Relaxed structures: Cd2PCl

Sheets with different numbers of (0001) layers were taken from layered Cd2PCl, stacked as in the bulk. Indices refer to the conventional cell of the ordered crystal (P3m1). Each sheet stands free in vacuum, and its atoms and in-plane lattice relaxed.

Cd2PCl (P3m1), relaxed in PBE+D3(BJ) (Quantum ESPRESSO):
{"group": "P3m1", "cell": {"a": 4.315, "c": 6.866}, "sites": [["Cd", "1a", 0, 0, 0.9362], ["Cd", "1b", "1/3", "2/3", 0.5433], ["Cl", "1a", 0, 0, 0.3706], ["P", "1b", "1/3", "2/3", 0.9017]]}

A sheet of Cd2PCl (P3m1), 1 layer, relaxed in PBE+D3(BJ) (Quantum ESPRESSO):
4
Lattice="4.3072 0 0 -2.1536 3.7302 0 0 0 16.9279" pbc="T T F"
Cd 2.154 1.243 6.586
P 0 0 6.716
Cd 0 0 9.192
Cl 2.154 1.243 10.377

A sheet of Cd2PCl (P3m1), 2 layers, relaxed in PBE+D3(BJ) (Quantum ESPRESSO):
8
Lattice="4.3148 0 0 -2.1574 3.7367 0 0 0 24.0558" pbc="T T F"
Cd 2.157 1.246 6.718
P 0 0 6.847
Cd 0 0 9.319
Cl 2.157 1.246 10.487
Cd 2.157 1.246 13.548
P 0 0 13.74
Cd 0 0 16.207
Cl 2.157 1.246 17.389

A sheet of Cd2PCl (P3m1), 3 layers, relaxed in PBE+D3(BJ) (Quantum ESPRESSO):
12
Lattice="4.3158 0 0 -2.1579 3.7376 0 0 0 31.1836" pbc="T T F"
Cd 2.158 1.246 6.845
P 0 0 6.974
Cd 0 0 9.446
Cl 2.158 1.246 10.62
Cd 2.158 1.246 13.658
P 0 0 13.861
Cd 0 0 16.319
Cl 2.158 1.246 17.51
Cd 2.158 1.246 20.531
P 0 0 20.758
Cd 0 0 23.225
Cl 2.158 1.246 24.402
